PdCo6Sn4 (P3m1)

This crystal was modelled from PdNi6Ge4 (P3m1; itself made from Ni7Ge4 by substitution) by replacing Ge by Sn, then replacing Ni by Co.

Method
VASP relaxed the cell in PBEsol, with PBE PAW potentials (Co, Pd, Sn_d), a 450 eV cutoff, Gaussian smearing of 0.1 eV. That geometry also served for r2SCAN (GPAW) and GAM (VASP). A copy was also relaxed with the machine-learned potential PET-OMat-S.

Computing times, on virtual CPUs of a shared Intel Xeon server
Method | k-points | One run
PBEsol (VASP) | 8×8×3 | not given
GAM (VASP) | 8×8×3 | not given
r2SCAN (GPAW) | 8×8×3 | 20 min on 8 CPUs
PET-OMat-S | n/a | under 1 s on 1 CPU
One run is the wall time to compute the 11-atom cell from scratch, at fixed geometry with those k-points, plus any analysis of its bands, orbitals and charges, which differs between methods.

GAM is a nonseparable gradient functional of the Minnesota family, made for molecules, including those with transition metals. The density of states is a broadened average over interpolated bands, and can be 20% or more from the value at the Fermi level itself. The spins were started parallel, and another order may lie lower.

Structure
The crystal is trigonal (P3m1). Its primitive cell in extended XYZ format, in Å:
11
Lattice="4.1988 0 0 -2.0994 3.6363 0 0 0 10.5601" pbc="T T T"
Co 0 0 4.205
Co 0 0 9.284
Co 0 0 1.212
Co 0 0 6.722
Co 2.099 1.212 4.645
Co 0 2.424 8.086
Sn 2.099 1.212 2.043
Sn 2.099 1.212 8.036
Sn 0 2.424 10.56
Sn 0 2.424 5.606
Pd 0 2.424 2.963

Properties
Property | Method and value
Formation energy (eV/atom) | PBEsol gives 0.008, PET-OMat-S gives 0.049
Spin moment per atom (μB) | PBEsol gives 0.54, r2SCAN gives 0.72, GAM gives 0.72
Volume per atom (Å³) | PBEsol gives 14.66, PET-OMat-S gives 15.47
Bulk modulus (GPa) | PET-OMat-S gives 105
Density of states within 0.4 eV of E_F (states/eV per atom) | PBEsol gives 1.10, r2SCAN gives 0.61, GAM gives 1.07

It has no band gap in PBEsol, and the states at the Fermi level are mainly Co d.

Stability
At 0 K, PET-OMat-S finds no imaginary vibration in a supercell of 44 atoms.